Tetragonal Ba8LaYSe10 from first principles

Ba8LaYSe10 was built from Ba4LaO5 (I4) by replacing 50% of the La by Y in an ordered pattern, then replacing O by Se.

We optimised the atoms and lattice with plane-wave r2SCAN in VASP, keeping the symmetry. We then ran optPBE-vdW (VASP) on the result. For comparison we relaxed it with PBEsol (Quantum ESPRESSO) and the machine-learned potential MACE-MPA-0.

Computing times, on virtual CPUs of a shared Intel Xeon server
Method | k-points | One run
r2SCAN (VASP) | 5×3×3 | not given
r2SCAN (GPAW) | 5×3×3 | 1.8 h on 8 CPUs
PBEsol (Quantum ESPRESSO) | 5×3×3 | not given
optPBE-vdW (VASP) | 5×3×3 | not given
MACE-MPA-0 | n/a | under 1 s on 1 CPU
One run is the wall time to compute the 20-atom cell from scratch, at fixed geometry with those k-points, plus any analysis of its bands, orbitals and charges, which differs between methods.

optPBE-vdW is a nonlocal van der Waals functional whose exchange was fitted to molecular dimers. The density of states is a broadened average over interpolated bands, and can be 20% or more from the value at the Fermi level itself.

{"space_group": "P4 (No. 75)", "abc_angstrom": [10.224, 10.224, 6.515], "angles": [90, 90, 90], "sites": [["Se", "1a", 0, 0, 0.9721], ["Se", "1b", 0.5, 0.5, 0.4974], ["Se", "4d", 0.2716, 0.093, 0.4973], ["Se", "4d", 0.2147, 0.406, 0.9977], ["Ba", "4d", 0.2988, 0.0965, 0.9971], ["Ba", "4d", 0.1979, 0.405, 0.4975], ["Y", "1a", 0, 0, 0.5236], ["La", "1b", 0.5, 0.5, 0.9975]]}

Property | r2SCAN | PBEsol | MACE-MPA-0 | optPBE-vdW
Formation energy (eV/atom) | −2.296 | −1.995 | −1.981 | n/a
Volume per atom (Å³) | 34.05 | 32.69 | 34.53 | n/a
Bulk modulus (GPa) | n/a | n/a | 39 | n/a
Density of states within 0.4 eV of E_F (states/eV per atom) | 0.31 | 0.29 | n/a | 0.38

It has no band gap in r2SCAN.

At 0 K, MACE-MPA-0 finds no imaginary vibration in a supercell of 40 atoms.